Trigonal Ta2Nb3V2N7 from first principles

The starting structure is that of NbN (P-6m2), with 2/7 of the Nb replaced by V and 2/7 of the Nb replaced by Ta in one ordered arrangement.

Method
Structure relaxed by r2SCAN in the program VASP. Relaxed separately: the machine-learned potential PET-OMAD-S.

Computing times, on virtual CPUs of a shared Intel Xeon server
Method | k-points | One run
r2SCAN (VASP) | 10×10×1 | not given
r2SCAN (GPAW) | 10×10×1 | 6.4 min on 8 CPUs
rSCAN (Quantum ESPRESSO) | 10×10×1 | not given
TM (VASP) | 10×10×1 | not given
HSE06 (VASP) | 4×4×1 | not given
PET-OMAD-S | n/a | under 1 s on 1 CPU
One run is the wall time to compute the 14-atom cell from scratch, at fixed geometry with those k-points, plus any analysis of its bands, orbitals and charges, which differs between methods. Semilocal runs correct the energies, forces and stresses of HSE06 (VASP) for a coarse k-mesh, and a single run's time leaves them out.

Structure
data_Ta2Nb3V2N7
_symmetry_space_group_name_H-M 'P3m1'
_symmetry_Int_Tables_number 156
_cell_length_a 2.9
_cell_length_b 2.9
_cell_length_c 19.688
_cell_angle_alpha 90
_cell_angle_beta 90
_cell_angle_gamma 120
loop_
_atom_site_label
_atom_site_fract_x
_atom_site_fract_y
_atom_site_fract_z
N1 0 0 0.9957
N2 0 0 0.1432
N3 0 0 0.29
N4 0 0 0.4369
N5 0 0 0.5691
N6 0 0 0.7167
N7 0 0 0.8483
V1 0.3333 0.6667 0.5035
V2 0.3333 0.6667 0.7825
Nb1 0.3333 0.6667 0.069
Nb2 0.3333 0.6667 0.643
Nb3 0.3333 0.6667 0.9219
Ta1 0.3333 0.6667 0.2163
Ta2 0.3333 0.6667 0.3639

Properties
Formation energy (eV/atom): r2SCAN gives −1.324, PET-OMAD-S gives −1.326
Bulk modulus (GPa): PET-OMAD-S gives 309

Stability
At 0 K, PBEsol in the program VASP finds no imaginary vibration at the zone centre.